Relaxed structures: Zn2STe

Biaxial strain was applied to Zn2STe in the (0001) plane. Positive strain is tensile. The atoms and the rest of the lattice relaxed, so that the only stress is the imposed one.

Zn2STe (P3m1), relaxed in SCAN (VASP):
{"group": "P3m1", "cell": {"a": 4.058, "c": 6.658}, "sites": [["S", "1b", "1/3", "2/3", 0.3766], ["Te", "1c", "2/3", "1/3", 0.8711], ["Zn", "1b", "1/3", "2/3", 0.0276], ["Zn", "1c", "2/3", "1/3", 0.4747]]}

Zn2STe (P3m1), +1% biaxial strain in the (0001) plane, relaxed in PBEsol (Quantum ESPRESSO):
{"group": "P3m1", "cell": {"a": 4.076, "c": 6.606}, "sites": [["S", "1b", "1/3", "2/3", 0.378], ["Te", "1c", "2/3", "1/3", 0.8712], ["Zn", "1b", "1/3", "2/3", 0.0278], ["Zn", "1c", "2/3", "1/3", 0.4729]]}

Zn2STe (P3m1), +1% biaxial strain in the (0001) plane, relaxed in PBE (GPAW):
{"group": "P3m1", "cell": {"a": 4.145, "c": 6.707}, "sites": [["S", "1b", "1/3", "2/3", 0.377], ["Te", "1c", "2/3", "1/3", 0.8721], ["Zn", "1b", "1/3", "2/3", 0.0261], ["Zn", "1c", "2/3", "1/3", 0.4748]]}

Zn2STe (P3m1), +1% biaxial strain in the (0001) plane, relaxed in SCAN (VASP):
{"group": "P3m1", "cell": {"a": 4.098, "c": 6.619}, "sites": [["S", "1b", "1/3", "2/3", 0.3774], ["Te", "1c", "2/3", "1/3", 0.8724], ["Zn", "1b", "1/3", "2/3", 0.0264], ["Zn", "1c", "2/3", "1/3", 0.4738]]}

Zn2STe (P3m1), +2% biaxial strain in the (0001) plane, relaxed in PBEsol (Quantum ESPRESSO):
{"group": "P3m1", "cell": {"a": 4.117, "c": 6.569}, "sites": [["S", "1b", "1/3", "2/3", 0.379], ["Te", "1c", "2/3", "1/3", 0.8727], ["Zn", "1b", "1/3", "2/3", 0.0264], ["Zn", "1c", "2/3", "1/3", 0.4718]]}

Zn2STe (P3m1), +2% biaxial strain in the (0001) plane, relaxed in PBE (GPAW):
{"group": "P3m1", "cell": {"a": 4.186, "c": 6.672}, "sites": [["S", "1b", "1/3", "2/3", 0.3777], ["Te", "1c", "2/3", "1/3", 0.8735], ["Zn", "1b", "1/3", "2/3", 0.0247], ["Zn", "1c", "2/3", "1/3", 0.4741]]}

Zn2STe (P3m1), +3% biaxial strain in the (0001) plane, relaxed in PBEsol (Quantum ESPRESSO):
{"group": "P3m1", "cell": {"a": 4.157, "c": 6.531}, "sites": [["S", "1b", "1/3", "2/3", 0.3799], ["Te", "1c", "2/3", "1/3", 0.8742], ["Zn", "1b", "1/3", "2/3", 0.0249], ["Zn", "1c", "2/3", "1/3", 0.4709]]}

Zn2STe (P3m1), +3% biaxial strain in the (0001) plane, relaxed in PBE (GPAW):
{"group": "P3m1", "cell": {"a": 4.227, "c": 6.637}, "sites": [["S", "1b", "1/3", "2/3", 0.3784], ["Te", "1c", "2/3", "1/3", 0.8749], ["Zn", "1b", "1/3", "2/3", 0.0233], ["Zn", "1c", "2/3", "1/3", 0.4734]]}

Zn2STe (P3m1), +3% biaxial strain in the (0001) plane, relaxed in SCAN (VASP):
{"group": "P3m1", "cell": {"a": 4.179, "c": 6.558}, "sites": [["S", "1b", "1/3", "2/3", 0.3783], ["Te", "1c", "2/3", "1/3", 0.8745], ["Zn", "1b", "1/3", "2/3", 0.0244], ["Zn", "1c", "2/3", "1/3", 0.4728]]}

Zn2STe (P3m1), +3% biaxial strain in the (0001) plane, other dimensions held, relaxed in PBEsol (Quantum ESPRESSO):
{"group": "P3m1", "cell": {"a": 4.157, "c": 6.644}, "sites": [["S", "1b", "1/3", "2/3", 0.3775], ["Te", "1c", "2/3", "1/3", 0.8733], ["Zn", "1b", "1/3", "2/3", 0.026], ["Zn", "1c", "2/3", "1/3", 0.4732]]}

Zn2STe (P3m1), +3% biaxial strain in the (0001) plane, other dimensions held, relaxed in PBE (GPAW):
{"group": "P3m1", "cell": {"a": 4.227, "c": 6.743}, "sites": [["S", "1b", "1/3", "2/3", 0.3764], ["Te", "1c", "2/3", "1/3", 0.874], ["Zn", "1b", "1/3", "2/3", 0.0244], ["Zn", "1c", "2/3", "1/3", 0.4752]]}

Zn2STe (P3m1), +3% biaxial strain in the (0001) plane, other dimensions held, relaxed in SCAN (VASP):
{"group": "P3m1", "cell": {"a": 4.179, "c": 6.663}, "sites": [["S", "1b", "1/3", "2/3", 0.3767], ["Te", "1c", "2/3", "1/3", 0.8738], ["Zn", "1b", "1/3", "2/3", 0.0257], ["Zn", "1c", "2/3", "1/3", 0.4738]]}
